Relaxed structures: AgGa6

One point defect at a time was put into AgGa6: Ga vacancy (8-fold site); Ga vacancy (12-fold site). The perfect cell has 28 atoms. Its lattice was held, and the atoms relaxed.

A neutral Ga vacancy (8-fold site) in AgGa6 (P4/mmm), 28-atom cell, relaxed in r2SCAN:
{"group": "I4/mmm", "cell": {"a": 7.966, "c": 16.114}, "sites": [["Ag", "4d", 0, 0.5, 0.25], ["Ag", "4e", 0, 0, 0.2478], ["Ga", "2a", 0, 0, 0], ["Ga", "4c", 0, 0.5, 0], ["Ga", "8f", 0.25, 0.25, 0.25], ["Ga", "16n", 0, 0.238, 0.3913], ["Ga", "16n", 0, 0.2525, 0.1187]]}

A neutral Ga vacancy (8-fold site) in AgGa6 (P4/mmm), 28-atom cell, relaxed in PBEsol:
{"group": "I4/mmm", "cell": {"a": 7.947, "c": 16.026}, "sites": [["Ag", "4d", 0, 0.5, 0.25], ["Ag", "4e", 0, 0, 0.2485], ["Ga", "2a", 0, 0, 0], ["Ga", "4c", 0, 0.5, 0], ["Ga", "8f", 0.25, 0.25, 0.25], ["Ga", "16n", 0, 0.2379, 0.3913], ["Ga", "16n", 0, 0.2527, 0.1196]]}

A neutral Ga vacancy (12-fold site) in AgGa6 (P4/mmm), 28-atom cell, relaxed in r2SCAN:
{"group": "I4/mmm", "cell": {"a": 7.966, "c": 16.114}, "sites": [["Ag", "8h", 0.2409, 0.2409, 0.5], ["Ga", "2a", 0, 0, 0], ["Ga", "4c", 0, 0.5, 0], ["Ga", "8f", 0.25, 0.25, 0.25], ["Ga", "16n", 0, 0.2421, 0.3708], ["Ga", "16n", 0, 0.2522, 0.1327]]}

A neutral Ga vacancy (12-fold site) in AgGa6 (P4/mmm), 28-atom cell, relaxed in PBEsol:
{"group": "I4/mmm", "cell": {"a": 7.947, "c": 16.026}, "sites": [["Ag", "8h", 0.2434, 0.2434, 0.5], ["Ga", "2a", 0, 0, 0], ["Ga", "4c", 0, 0.5, 0], ["Ga", "8f", 0.25, 0.25, 0.25], ["Ga", "16n", 0, 0.2415, 0.3725], ["Ga", "16n", 0, 0.252, 0.1321]]}
